Computed properties of K2YBiSe4 (P2/m)

This crystal was built from K2YBiS4 (P2/m) by replacing S by Se.

The geometry is from r2SCAN (our DFT code, 500 eV cutoff) under symmetry constraints. Values from the hybrid HSE06 (VASP), PBEsol (our DFT code) and the machine-learned potential PET-OMat-S follow a separate relaxation.

Computing times, on virtual CPUs of a shared AMD EPYC server
Method | k-points | One run
r2SCAN (our DFT code) | 4×6×3 | 57 s on 1 CPU
PBEsol (our DFT code) | 4×6×3 | 46 s on 1 CPU
r2SCAN+D3(BJ)-ATM (our DFT code) | 4×6×3 | 51 s on 1 CPU
mBEEF (VASP) | 4×6×3 | not given
DD-PBE0 (VASP) | 2×3×2 | not given
HSE06 (VASP) | 2×4×2 | not given
PET-OMat-S | n/a | under 1 s on 1 CPU
One run is the wall time to compute the 8-atom cell from scratch, at fixed geometry with those k-points, plus any analysis of its bands, orbitals and charges, which differs between methods. One run of DD-PBE0 (VASP) leaves out the run for its permittivity. Semilocal runs correct the energies, forces and stresses of HSE06 (VASP) for a coarse k-mesh, and a single run's time leaves them out.

Spin-orbit coupling is left out of the properties listed below, though the crystal holds Bi. The HSE06 k-mesh is coarse, which can put its gap about 0.05 eV off.

data_K2YBiSe4
_symmetry_space_group_name_H-M 'P2/m'
_symmetry_Int_Tables_number 10
_cell_length_a 7.383
_cell_length_b 4.239
_cell_length_c 8.006
_cell_angle_alpha 90
_cell_angle_beta 107.7
_cell_angle_gamma 90
loop_
_atom_site_label
_atom_site_fract_x
_atom_site_fract_y
_atom_site_fract_z
Se1 0.2298 0 0.7075
Se2 0.2561 0.5 0.2887
K1 0 0 0
K2 0.5 0.5 0
Y1 0 0.5 0.5
Bi1 0.5 0 0.5

K has 6 Se at 3.28 to 3.33 Å; Y has 6 Se at 2.90 Å; Bi has 6 Se at 2.96 Å.

Property | r2SCAN | HSE06 | PBEsol | PET-OMat-S
Band gap (eV) | 2.20 | 2.51 | 1.85 | n/a
Formation energy (eV/atom) | −1.492 | −1.424 | −1.282 | −1.285
Volume per atom (Å³) | 29.84 | 29.85 | 28.97 | 30.51
Mean static permittivity | 19.8 | n/a | 18.3 | n/a
Bulk modulus (GPa) | n/a | n/a | 37 | 34
Harmonic-mean electron mass (m_e) | 0.355 | 0.332 | n/a | n/a
Long-wavelength refractive index | 2.50 | n/a | 2.65 | n/a
Shear modulus (GPa) | n/a | n/a | 23 | 21

In r2SCAN the valence edge is mainly Se p; the conduction edge is mainly Bi p.

At 0 K, r2SCAN finds no imaginary vibration at the zone centre.